Relaxed structures: ScBiSb2Te6

In ScBiSb2Te6, every Bi atom was replaced by Ga or In. Each began in the structure of ScBiSb2Te6, and the atoms and the lattice relaxed within its symmetry.

ScBiSb2Te6 (R3m), relaxed in r2SCAN+rVV10 (our DFT code):
{"group": "R3m", "cell": {"a": 4.267, "c": 62.104}, "sites": [["Bi", "3a", 0, 0, 0.802], ["Sb", "3a", 0, 0, 0.3006], ["Sb", "3a", 0, 0, 0.6979], ["Sc", "3a", 0, 0, 0.1995], ["Te", "3a", 0, 0, 0.1072], ["Te", "3a", 0, 0, 0.3923], ["Te", "3a", 0, 0, 0.5039], ["Te", "3a", 0, 0, 0.6068], ["Te", "3a", 0, 0, 0.8899], ["Te", "3a", 0, 0, 0.9999]]}

ScBiSb2Te6 (R3m), relaxed in SCAN+rVV10 (VASP):
{"group": "R3m", "cell": {"a": 4.273, "c": 61.366}, "sites": [["Bi", "3a", 0, 0, 0.8011], ["Sb", "3a", 0, 0, 0.3007], ["Sb", "3a", 0, 0, 0.6983], ["Sc", "3a", 0, 0, 0.1996], ["Te", "3a", 0, 0, 0.0002], ["Te", "3a", 0, 0, 0.1061], ["Te", "3a", 0, 0, 0.3932], ["Te", "3a", 0, 0, 0.5038], ["Te", "3a", 0, 0, 0.6066], ["Te", "3a", 0, 0, 0.8904]]}

ScBiSb2Te6 (R3m), relaxed in LDA (CP2K):
{"group": "R3m", "cell": {"a": 4.232, "c": 60.031}, "sites": [["Bi", "3a", 0, 0, 0.1989], ["Sb", "3a", 0, 0, 0.3012], ["Sb", "3a", 0, 0, 0.7], ["Sc", "3a", 0, 0, 0.8003], ["Te", "3a", 0, 0, 0.1092], ["Te", "3a", 0, 0, 0.3948], ["Te", "3a", 0, 0, 0.4956], ["Te", "3a", 0, 0, 0.6056], ["Te", "3a", 0, 0, 0.8946], ["Te", "3a", 0, 0, 0.9997]]}

ScGaSb2Te6 (R3m), unstable to distortion according to a learned potential, relaxed in rVV10 (our DFT code):
{"group": "R3m", "cell": {"a": 4.264, "c": 60.687}, "sites": [["Ga", "3a", 0, 0, 0.201], ["Sb", "3a", 0, 0, 0.2988], ["Sb", "3a", 0, 0, 0.7008], ["Sc", "3a", 0, 0, 0.8029], ["Te", "3a", 0, 0, 0.1104], ["Te", "3a", 0, 0, 0.3963], ["Te", "3a", 0, 0, 0.4987], ["Te", "3a", 0, 0, 0.6026], ["Te", "3a", 0, 0, 0.8896], ["Te", "3a", 0, 0, 0.999]]}

ScGaSb2Te6 (R3m), unstable to distortion according to a learned potential, relaxed in LDA (CP2K):
{"group": "R3m", "cell": {"a": 4.133, "c": 58.955}, "sites": [["Ga", "3a", 0, 0, 0.2005], ["Sb", "3a", 0, 0, 0.2985], ["Sb", "3a", 0, 0, 0.7005], ["Sc", "3a", 0, 0, 0.8032], ["Te", "3a", 0, 0, 0.1105], ["Te", "3a", 0, 0, 0.3967], ["Te", "3a", 0, 0, 0.4997], ["Te", "3a", 0, 0, 0.6018], ["Te", "3a", 0, 0, 0.8895], ["Te", "3a", 0, 0, 0.999]]}

ScInSb2Te6 (R3m), relaxed in rVV10 (our DFT code):
{"group": "R3m", "cell": {"a": 4.318, "c": 61.217}, "sites": [["In", "3a", 0, 0, 0.8003], ["Sb", "3a", 0, 0, 0.2997], ["Sb", "3a", 0, 0, 0.7002], ["Sc", "3a", 0, 0, 0.1985], ["Te", "3a", 0, 0, 0.0005], ["Te", "3a", 0, 0, 0.1087], ["Te", "3a", 0, 0, 0.3956], ["Te", "3a", 0, 0, 0.5022], ["Te", "3a", 0, 0, 0.6048], ["Te", "3a", 0, 0, 0.8896]]}

ScInSb2Te6 (R3m), relaxed in SCAN+rVV10 (VASP):
{"group": "R3m", "cell": {"a": 4.235, "c": 61.448}, "sites": [["In", "3a", 0, 0, 0.1986], ["Sb", "3a", 0, 0, 0.3013], ["Sb", "3a", 0, 0, 0.6995], ["Sc", "3a", 0, 0, 0.8017], ["Te", "3a", 0, 0, 0.0001], ["Te", "3a", 0, 0, 0.1108], ["Te", "3a", 0, 0, 0.3941], ["Te", "3a", 0, 0, 0.4983], ["Te", "3a", 0, 0, 0.6063], ["Te", "3a", 0, 0, 0.8894]]}

ScInSb2Te6 (R3m), relaxed in LDA (CP2K):
{"group": "R3m", "cell": {"a": 4.19, "c": 59.575}, "sites": [["In", "3a", 0, 0, 0.1995], ["Sb", "3a", 0, 0, 0.2998], ["Sb", "3a", 0, 0, 0.7001], ["Sc", "3a", 0, 0, 0.8017], ["Te", "3a", 0, 0, 0.1102], ["Te", "3a", 0, 0, 0.3956], ["Te", "3a", 0, 0, 0.4981], ["Te", "3a", 0, 0, 0.6039], ["Te", "3a", 0, 0, 0.8914], ["Te", "3a", 0, 0, 0.9996]]}

ScInSb2Te6 (R3m), held on the lattice of ScBiSb2Te6, relaxed in r2SCAN+rVV10 (our DFT code):
{"group": "R3m", "cell": {"a": 4.266, "c": 62.242}, "sites": [["In", "3a", 0, 0, 0.1986], ["Sb", "3a", 0, 0, 0.3012], ["Sb", "3a", 0, 0, 0.6988], ["Sc", "3a", 0, 0, 0.8022], ["Te", "3a", 0, 0, 0.1121], ["Te", "3a", 0, 0, 0.3928], ["Te", "3a", 0, 0, 0.4988], ["Te", "3a", 0, 0, 0.6069], ["Te", "3a", 0, 0, 0.8889], ["Te", "3a", 0, 0, 0.9997]]}

ScInSb2Te6 (R3m), held on the lattice of ScBiSb2Te6, relaxed in rVV10 (our DFT code):
{"group": "R3m", "cell": {"a": 4.35, "c": 61.896}, "sites": [["In", "3a", 0, 0, 0.1996], ["Sb", "3a", 0, 0, 0.3001], ["Sb", "3a", 0, 0, 0.6999], ["Sc", "3a", 0, 0, 0.8017], ["Te", "3a", 0, 0, 0.1111], ["Te", "3a", 0, 0, 0.3945], ["Te", "3a", 0, 0, 0.4978], ["Te", "3a", 0, 0, 0.6051], ["Te", "3a", 0, 0, 0.8907], ["Te", "3a", 0, 0, 0.9995]]}

ScInSb2Te6 (R3m), held on the lattice of ScBiSb2Te6, relaxed in LDA (CP2K):
{"group": "R3m", "cell": {"a": 4.23, "c": 60.147}, "sites": [["In", "3a", 0, 0, 0.8006], ["Sb", "3a", 0, 0, 0.3003], ["Sb", "3a", 0, 0, 0.6999], ["Sc", "3a", 0, 0, 0.1981], ["Te", "3a", 0, 0, 0.0005], ["Te", "3a", 0, 0, 0.1093], ["Te", "3a", 0, 0, 0.3953], ["Te", "3a", 0, 0, 0.5018], ["Te", "3a", 0, 0, 0.6053], ["Te", "3a", 0, 0, 0.889]]}
